Relaxed structures: InGa3As2Sb2

Hydrostatic pressure was applied to InGa3As2Sb2. The atoms and the lattice relaxed at each pressure.

InGa3As2Sb2 (Amm2), relaxed in optB88-vdW (VASP):
{"group": "Amm2", "cell": {"a": 4.311, "b": 8.59, "c": 12.193}, "sites": [["As", "2a", 0, 0, 0.1348], ["As", "2a", 0, 0, 0.6239], ["Ga", "2b", 0.5, 0, 0.5073], ["Ga", "4d", 0, 0.2489, 0.7421], ["In", "2b", 0.5, 0, 0.0093], ["Sb", "4e", 0.5, 0.2426, 0.3702]]}

InGa3As2Sb2 (Amm2), relaxed in MS0 (VASP):
{"group": "Amm2", "cell": {"a": 4.285, "b": 8.512, "c": 12.006}, "sites": [["As", "2a", 0, 0, 0.1345], ["As", "2a", 0, 0, 0.624], ["Ga", "2b", 0.5, 0, 0.5071], ["Ga", "4d", 0, 0.2498, 0.7424], ["In", "2b", 0.5, 0, 0.0091], ["Sb", "4e", 0.5, 0.2426, 0.3702]]}

InGa3As2Sb2 (Amm2), relaxed in HSE06 (our DFT code):
{"group": "Amm2", "cell": {"a": 4.25, "b": 8.514, "c": 12.02}, "sites": [["As", "2a", 0, 0, 0.136], ["As", "2a", 0, 0, 0.6232], ["Ga", "2b", 0.5, 0, 0.5049], ["Ga", "4d", 0, 0.2485, 0.7421], ["In", "2b", 0.5, 0, 0.0104], ["Sb", "4e", 0.5, 0.2446, 0.3707]]}

InGa3As2Sb2 (Amm2), relaxed in B3LYP+SOC (our DFT code):
{"group": "Amm2", "cell": {"a": 4.322, "b": 8.66, "c": 12.287}, "sites": [["As", "2a", 0, 0, 0.1342], ["As", "2a", 0, 0, 0.6247], ["Ga", "2b", 0.5, 0, 0.5068], ["Ga", "4d", 0, 0.25, 0.242], ["In", "2b", 0.5, 0, 0.0083], ["Sb", "4e", 0.5, 0.2427, 0.371]]}

InGa3As2Sb2 (Amm2), relaxed in PBEsol+D3 (SIESTA):
{"group": "Amm2", "cell": {"a": 4.254, "b": 8.472, "c": 12.023}, "sites": [["As", "2a", 0, 0, 0.1346], ["As", "2a", 0, 0, 0.624], ["Ga", "2b", 0.5, 0, 0.5078], ["Ga", "4d", 0, 0.2487, 0.7421], ["In", "2b", 0.5, 0, 0.0091], ["Sb", "4e", 0.5, 0.2424, 0.3703]]}

InGa3As2Sb2 (Amm2), at 2 GPa, relaxed in r2SCAN (our DFT code):
{"group": "Amm2", "cell": {"a": 4.216, "b": 8.391, "c": 11.931}, "sites": [["As", "2a", 0, 0, 0.1352], ["As", "2a", 0, 0, 0.6239], ["Ga", "2b", 0.5, 0, 0.508], ["Ga", "4d", 0, 0.2487, 0.7418], ["In", "2b", 0.5, 0, 0.0096], ["Sb", "4e", 0.5, 0.2421, 0.3699]]}

InGa3As2Sb2 (Amm2), at 2 GPa, relaxed in PBEsol (our DFT code):
{"group": "Amm2", "cell": {"a": 4.202, "b": 8.362, "c": 11.88}, "sites": [["As", "2a", 0, 0, 0.1355], ["As", "2a", 0, 0, 0.6236], ["Ga", "2b", 0.5, 0, 0.508], ["Ga", "4d", 0, 0.2481, 0.7417], ["In", "2b", 0.5, 0, 0.0097], ["Sb", "4e", 0.5, 0.2422, 0.3699]]}

InGa3As2Sb2 (Amm2), at 2 GPa, relaxed in optB88-vdW (VASP):
{"group": "Amm2", "cell": {"a": 4.258, "b": 8.48, "c": 12.044}, "sites": [["As", "2a", 0, 0, 0.1354], ["As", "2a", 0, 0, 0.6236], ["Ga", "2b", 0.5, 0, 0.5075], ["Ga", "4d", 0, 0.2482, 0.7419], ["In", "2b", 0.5, 0, 0.0096], ["Sb", "4e", 0.5, 0.2426, 0.3701]]}

InGa3As2Sb2 (Amm2), at 2 GPa, relaxed in r2SCAN+D4 (our DFT code):
{"group": "Amm2", "cell": {"a": 4.199, "b": 8.36, "c": 11.885}, "sites": [["As", "2a", 0, 0, 0.1355], ["As", "2a", 0, 0, 0.6237], ["Ga", "2b", 0.5, 0, 0.5079], ["Ga", "4d", 0, 0.2483, 0.7417], ["In", "2b", 0.5, 0, 0.0098], ["Sb", "4e", 0.5, 0.2423, 0.3699]]}

InGa3As2Sb2 (Amm2), at 2 GPa, relaxed in HSE06 (our DFT code):
{"group": "Amm2", "cell": {"a": 4.209, "b": 8.415, "c": 11.926}, "sites": [["As", "2a", 0, 0, 0.1356], ["As", "2a", 0, 0, 0.6236], ["Ga", "2b", 0.5, 0, 0.5065], ["Ga", "4d", 0, 0.2484, 0.7418], ["In", "2b", 0.5, 0, 0.0098], ["Sb", "4e", 0.5, 0.2433, 0.3705]]}

InGa3As2Sb2 (Amm2), at 2 GPa, relaxed in B3LYP+SOC (our DFT code):
{"group": "Amm2", "cell": {"a": 4.27, "b": 8.544, "c": 12.136}, "sites": [["As", "2a", 0, 0, 0.1348], ["As", "2a", 0, 0, 0.6242], ["Ga", "2b", 0.5, 0, 0.5068], ["Ga", "4d", 0, 0.2491, 0.7419], ["In", "2b", 0.5, 0, 0.0089], ["Sb", "4e", 0.5, 0.243, 0.3707]]}

InGa3As2Sb2 (Amm2), at 2 GPa, relaxed in PBEsol+D3 (SIESTA):
{"group": "Amm2", "cell": {"a": 4.209, "b": 8.38, "c": 11.9}, "sites": [["As", "2a", 0, 0, 0.1352], ["As", "2a", 0, 0, 0.6235], ["Ga", "2b", 0.5, 0, 0.5078], ["Ga", "4d", 0, 0.2479, 0.7419], ["In", "2b", 0.5, 0, 0.0095], ["Sb", "4e", 0.5, 0.2425, 0.3702]]}

InGa3As2Sb2 (Amm2), at 4 GPa, relaxed in r2SCAN (our DFT code):
{"group": "Amm2", "cell": {"a": 4.173, "b": 8.318, "c": 11.813}, "sites": [["As", "2a", 0, 0, 0.1363], ["As", "2a", 0, 0, 0.6232], ["Ga", "2b", 0.5, 0, 0.5073], ["Ga", "4d", 0, 0.2477, 0.7415], ["In", "2b", 0.5, 0, 0.0103], ["Sb", "4e", 0.5, 0.2428, 0.3699]]}

InGa3As2Sb2 (Amm2), at 4 GPa, relaxed in PBEsol (our DFT code):
{"group": "Amm2", "cell": {"a": 4.162, "b": 8.278, "c": 11.767}, "sites": [["As", "2a", 0, 0, 0.136], ["As", "2a", 0, 0, 0.6232], ["Ga", "2b", 0.5, 0, 0.5081], ["Ga", "4d", 0, 0.2474, 0.7415], ["In", "2b", 0.5, 0, 0.01], ["Sb", "4e", 0.5, 0.2422, 0.3698]]}

InGa3As2Sb2 (Amm2), at 4 GPa, relaxed in optB88-vdW (VASP):
{"group": "Amm2", "cell": {"a": 4.213, "b": 8.388, "c": 11.918}, "sites": [["As", "2a", 0, 0, 0.1359], ["As", "2a", 0, 0, 0.6233], ["Ga", "2b", 0.5, 0, 0.5076], ["Ga", "4d", 0, 0.2475, 0.7418], ["In", "2b", 0.5, 0, 0.0098], ["Sb", "4e", 0.5, 0.2425, 0.3699]]}

InGa3As2Sb2 (Amm2), at 4 GPa, relaxed in r2SCAN+D4 (our DFT code):
{"group": "Amm2", "cell": {"a": 4.157, "b": 8.288, "c": 11.773}, "sites": [["As", "2a", 0, 0, 0.1365], ["As", "2a", 0, 0, 0.6231], ["Ga", "2b", 0.5, 0, 0.5073], ["Ga", "4d", 0, 0.2475, 0.7414], ["In", "2b", 0.5, 0, 0.0104], ["Sb", "4e", 0.5, 0.2428, 0.3699]]}

InGa3As2Sb2 (Amm2), at 4 GPa, relaxed in MS0 (VASP):
{"group": "Amm2", "cell": {"a": 4.177, "b": 8.3, "c": 11.811}, "sites": [["As", "2a", 0, 0, 0.1318], ["As", "2a", 0, 0, 0.627], ["Ga", "2b", 0.5, 0, 0.5135], ["Ga", "4d", 0, 0.2492, 0.2412], ["In", "2b", 0.5, 0, 0.0051], ["Sb", "4e", 0.5, 0.2378, 0.3701]]}

InGa3As2Sb2 (Amm2), at 4 GPa, relaxed in HSE06 (our DFT code):
{"group": "Amm2", "cell": {"a": 4.175, "b": 8.327, "c": 11.828}, "sites": [["As", "2a", 0, 0, 0.1356], ["As", "2a", 0, 0, 0.6235], ["Ga", "2b", 0.5, 0, 0.5074], ["Ga", "4d", 0, 0.248, 0.7416], ["In", "2b", 0.5, 0, 0.0098], ["Sb", "4e", 0.5, 0.2428, 0.3703]]}

InGa3As2Sb2 (Amm2), at 4 GPa, relaxed in B3LYP+SOC (our DFT code):
{"group": "Amm2", "cell": {"a": 4.222, "b": 8.452, "c": 12.016}, "sites": [["As", "2a", 0, 0, 0.1348], ["As", "2a", 0, 0, 0.6245], ["Ga", "2b", 0.5, 0, 0.5075], ["Ga", "4d", 0, 0.249, 0.7417], ["In", "2b", 0.5, 0, 0.0085], ["Sb", "4e", 0.5, 0.2423, 0.3707]]}

InGa3As2Sb2 (Amm2), at 4 GPa, relaxed in PBEsol+D3 (SIESTA):
{"group": "Amm2", "cell": {"a": 4.17, "b": 8.298, "c": 11.793}, "sites": [["As", "2a", 0, 0, 0.1358], ["As", "2a", 0, 0, 0.6231], ["Ga", "2b", 0.5, 0, 0.5078], ["Ga", "4d", 0, 0.2471, 0.7417], ["In", "2b", 0.5, 0, 0.0099], ["Sb", "4e", 0.5, 0.2427, 0.37]]}

InGa3As2Sb2 (Amm2), at 6 GPa, relaxed in r2SCAN (our DFT code):
{"group": "Amm2", "cell": {"a": 4.138, "b": 8.247, "c": 11.716}, "sites": [["As", "2a", 0, 0, 0.1367], ["As", "2a", 0, 0, 0.6229], ["Ga", "2b", 0.5, 0, 0.5074], ["Ga", "4d", 0, 0.2471, 0.7413], ["In", "2b", 0.5, 0, 0.0105], ["Sb", "4e", 0.5, 0.2427, 0.3699]]}

InGa3As2Sb2 (Amm2), at 6 GPa, relaxed in PBEsol (our DFT code):
{"group": "Amm2", "cell": {"a": 4.127, "b": 8.205, "c": 11.668}, "sites": [["As", "2a", 0, 0, 0.1367], ["As", "2a", 0, 0, 0.6227], ["Ga", "2b", 0.5, 0, 0.508], ["Ga", "4d", 0, 0.2465, 0.7413], ["In", "2b", 0.5, 0, 0.0106], ["Sb", "4e", 0.5, 0.2425, 0.3697]]}

InGa3As2Sb2 (Amm2), at 6 GPa, relaxed in optB88-vdW (VASP):
{"group": "Amm2", "cell": {"a": 4.174, "b": 8.307, "c": 11.81}, "sites": [["As", "2a", 0, 0, 0.1366], ["As", "2a", 0, 0, 0.6228], ["Ga", "2b", 0.5, 0, 0.5075], ["Ga", "4d", 0, 0.2467, 0.7416], ["In", "2b", 0.5, 0, 0.0102], ["Sb", "4e", 0.5, 0.2427, 0.3698]]}

InGa3As2Sb2 (Amm2), at 6 GPa, relaxed in r2SCAN+D4 (our DFT code):
{"group": "Amm2", "cell": {"a": 4.124, "b": 8.218, "c": 11.678}, "sites": [["As", "2a", 0, 0, 0.137], ["As", "2a", 0, 0, 0.6227], ["Ga", "2b", 0.5, 0, 0.5073], ["Ga", "4d", 0, 0.2468, 0.7413], ["In", "2b", 0.5, 0, 0.0107], ["Sb", "4e", 0.5, 0.2429, 0.3698]]}

InGa3As2Sb2 (Amm2), at 6 GPa, relaxed in HSE06 (our DFT code):
{"group": "Amm2", "cell": {"a": 4.142, "b": 8.252, "c": 11.736}, "sites": [["As", "2a", 0, 0, 0.136], ["As", "2a", 0, 0, 0.6231], ["Ga", "2b", 0.5, 0, 0.5076], ["Ga", "4d", 0, 0.2473, 0.7415], ["In", "2b", 0.5, 0, 0.0101], ["Sb", "4e", 0.5, 0.2427, 0.3701]]}

InGa3As2Sb2 (Amm2), at 6 GPa, relaxed in B3LYP+SOC (our DFT code):
{"group": "Amm2", "cell": {"a": 4.185, "b": 8.361, "c": 11.903}, "sites": [["As", "2a", 0, 0, 0.1353], ["As", "2a", 0, 0, 0.6239], ["Ga", "2b", 0.5, 0, 0.5077], ["Ga", "4d", 0, 0.2482, 0.7416], ["In", "2b", 0.5, 0, 0.009], ["Sb", "4e", 0.5, 0.2423, 0.3705]]}

InGa3As2Sb2 (Amm2), at 6 GPa, relaxed in PBEsol+D3 (SIESTA):
{"group": "Amm2", "cell": {"a": 4.135, "b": 8.225, "c": 11.698}, "sites": [["As", "2a", 0, 0, 0.1365], ["As", "2a", 0, 0, 0.6225], ["Ga", "2b", 0.5, 0, 0.5077], ["Ga", "4d", 0, 0.2464, 0.7415], ["In", "2b", 0.5, 0, 0.0104], ["Sb", "4e", 0.5, 0.2428, 0.3699]]}

InGa3As2Sb2 (Amm2), at 8 GPa, relaxed in r2SCAN (our DFT code):
{"group": "Amm2", "cell": {"a": 4.107, "b": 8.182, "c": 11.629}, "sites": [["As", "2a", 0, 0, 0.1375], ["As", "2a", 0, 0, 0.6224], ["Ga", "2b", 0.5, 0, 0.5072], ["Ga", "4d", 0, 0.2463, 0.7412], ["In", "2b", 0.5, 0, 0.011], ["Sb", "4e", 0.5, 0.2431, 0.3698]]}

InGa3As2Sb2 (Amm2), at 8 GPa, relaxed in PBEsol (our DFT code):
{"group": "Amm2", "cell": {"a": 4.096, "b": 8.139, "c": 11.579}, "sites": [["As", "2a", 0, 0, 0.1376], ["As", "2a", 0, 0, 0.622], ["Ga", "2b", 0.5, 0, 0.5077], ["Ga", "4d", 0, 0.2456, 0.7412], ["In", "2b", 0.5, 0, 0.0112], ["Sb", "4e", 0.5, 0.2429, 0.3696]]}

InGa3As2Sb2 (Amm2), at 8 GPa, relaxed in optB88-vdW (VASP):
{"group": "Amm2", "cell": {"a": 4.14, "b": 8.236, "c": 11.714}, "sites": [["As", "2a", 0, 0, 0.1374], ["As", "2a", 0, 0, 0.6221], ["Ga", "2b", 0.5, 0, 0.5073], ["Ga", "4d", 0, 0.2458, 0.7415], ["In", "2b", 0.5, 0, 0.0109], ["Sb", "4e", 0.5, 0.2431, 0.3697]]}

InGa3As2Sb2 (Amm2), at 8 GPa, relaxed in r2SCAN+D4 (our DFT code):
{"group": "Amm2", "cell": {"a": 4.094, "b": 8.155, "c": 11.594}, "sites": [["As", "2a", 0, 0, 0.1378], ["As", "2a", 0, 0, 0.6221], ["Ga", "2b", 0.5, 0, 0.507], ["Ga", "4d", 0, 0.2459, 0.7411], ["In", "2b", 0.5, 0, 0.0113], ["Sb", "4e", 0.5, 0.2433, 0.3697]]}

InGa3As2Sb2 (Amm2), at 8 GPa, relaxed in HSE06 (our DFT code):
{"group": "Amm2", "cell": {"a": 4.11, "b": 8.189, "c": 11.648}, "sites": [["As", "2a", 0, 0, 0.1366], ["As", "2a", 0, 0, 0.6227], ["Ga", "2b", 0.5, 0, 0.5076], ["Ga", "4d", 0, 0.2467, 0.7413], ["In", "2b", 0.5, 0, 0.0105], ["Sb", "4e", 0.5, 0.2429, 0.37]]}

InGa3As2Sb2 (Amm2), at 8 GPa, relaxed in B3LYP+SOC (our DFT code):
{"group": "Amm2", "cell": {"a": 4.154, "b": 8.281, "c": 11.791}, "sites": [["As", "2a", 0, 0, 0.1358], ["As", "2a", 0, 0, 0.6233], ["Ga", "2b", 0.5, 0, 0.5074], ["Ga", "4d", 0, 0.2476, 0.7417], ["In", "2b", 0.5, 0, 0.0098], ["Sb", "4e", 0.5, 0.2428, 0.3702]]}

InGa3As2Sb2 (Amm2), at 8 GPa, relaxed in PBEsol+D3 (SIESTA):
{"group": "Amm2", "cell": {"a": 4.103, "b": 8.16, "c": 11.612}, "sites": [["As", "2a", 0, 0, 0.1379], ["As", "2a", 0, 0, 0.6214], ["Ga", "2b", 0.5, 0, 0.5069], ["Ga", "4d", 0, 0.245, 0.7413], ["In", "2b", 0.5, 0, 0.0116], ["Sb", "4e", 0.5, 0.2438, 0.3698]]}
